Sc6Te2Se (C2/m)

The starting structure is a calculated one from the Alexandria database (agm005774287).

Method
Our DFT code relaxed the cell in r2SCAN, with our DFT code's soft PAW datasets, plane waves to 500 eV, Gaussian smearing of 0.1 eV. That geometry also served for the hybrid HSE06 (our DFT code). A copy was also relaxed with PBEsol (our DFT code) and the machine-learned potential PET-MAD-S 1.6.

Computing times, on virtual CPUs of a shared AMD EPYC server
Method | k-points | One run
r2SCAN (our DFT code) | 8×8×3 | 78 s on 1 CPU
r2SCAN (VASP) | 8×8×3 | not given
PBEsol (our DFT code) | 8×8×3 | 51 s on 1 CPU
SCAN+rVV10 (VASP) | 8×8×3 | not given
r2SCAN+SOC (our DFT code) | 8×8×3 | 1.8 min on 2 CPUs
HSE06 (our DFT code) | 8×8×3 | 59 s on 6 CPUs
PET-MAD-S 1.6 | n/a | under 1 s on 1 CPU
One run is the wall time to compute the 9-atom cell from scratch, at fixed geometry with those k-points, plus any analysis of its bands, orbitals and charges, which differs between methods.

HSE06 tends to make a metal's bands too wide and its moments too large, so a GGA is often nearer to measurement. The density of states is a broadened average over interpolated bands, and can be 20% or more from the value at the Fermi level itself.

Structure
data_Sc6Te2Se
_symmetry_space_group_name_H-M 'C2/m'
_symmetry_Int_Tables_number 12
_cell_length_a 11.527
_cell_length_b 3.856
_cell_length_c 9.246
_cell_angle_alpha 90
_cell_angle_beta 93.25
_cell_angle_gamma 90
loop_
_atom_site_label
_atom_site_fract_x
_atom_site_fract_y
_atom_site_fract_z
Sc1 0.0485 0 0.2865
Sc2 0.3564 0 0.0597
Sc3 0.3628 0 0.4557
Se1 0 0 0
Te1 0.7468 0 0.2529

Properties
Property | r2SCAN | HSE06 | PBEsol | PET-MAD-S 1.6
Formation energy (eV/atom) | −1.024 | n/a | −0.962 | −1.016
Volume per atom (Å³) | 22.80 | n/a | 21.95 | 22.84
Bulk modulus (GPa) | n/a | n/a | 76 | 69
Density of states at E_F (states/eV per atom) | 0.72 | 0.48 | 0.79 | n/a
Shear modulus (GPa) | n/a | n/a | 42 | 38
Debye temperature from elasticity (K) | n/a | n/a | 342 | 326
Highest phonon at Γ (cm⁻¹) | n/a | n/a | 296 | 286

It has no band gap in r2SCAN, and the states at the Fermi level are mainly Sc d. It has none in HSE06 either.

Stability
At 0 K, PBEsol finds no imaginary vibration at the zone centre.